Relaxed structures: Cd3S2Se

One point defect at a time was put into Cd3S2Se: S vacancy (site 4 of 4); Cd interstitial. The perfect cell has 36 atoms. Its lattice was held, and the atoms relaxed.

A neutral S vacancy (site 4 of 4) in Cd3S2Se (P3m1), 36-atom cell, relaxed in PBE (GPAW):
35
Lattice="0 7.359 0 -6.3731 -3.6795 0 0 0 20.788" pbc="T T T"
Cd -4.276 -2.469 0.17
Cd -2.183 1.212 0.251
Cd -0.041 4.862 0.251
S -4.331 -2.5 2.735
S -2.23 1.188 2.819
S -0.086 4.833 2.819
Cd -0.071 -0.041 3.581
Cd -4.335 -0.096 3.665
Cd -2.25 3.653 3.665
S -0.096 -0.056 6.136
S -4.361 -0.177 6.249
S -2.334 3.67 6.249
Cd -2.245 1.171 6.853
Cd -0.108 4.83 6.853
Cd -4.46 -2.575 7.471
S -2.032 1.17 9.448
S -0.002 5.013 9.448
Cd -5.791 -3.343 9.922
Cd -4.242 0.363 10.331
Cd -1.806 3.504 10.331
S -6.251 -3.609 12.606
S -4.174 0.029 12.834
S -2.062 3.73 12.834
Cd -1.977 1.232 13.582
Cd -6.295 1.352 13.582
Cd -4.236 -2.446 13.657
Se -4.233 -2.444 16.329
Se -2.079 1.231 16.274
Se -6.347 1.263 16.274
Cd -4.224 0.033 17.289
Cd -2.083 3.684 17.289
Cd -6.361 -3.673 17.358
Se -4.287 -0.005 19.973
Se -0.054 -0.032 20.027
Se -2.148 3.648 19.973
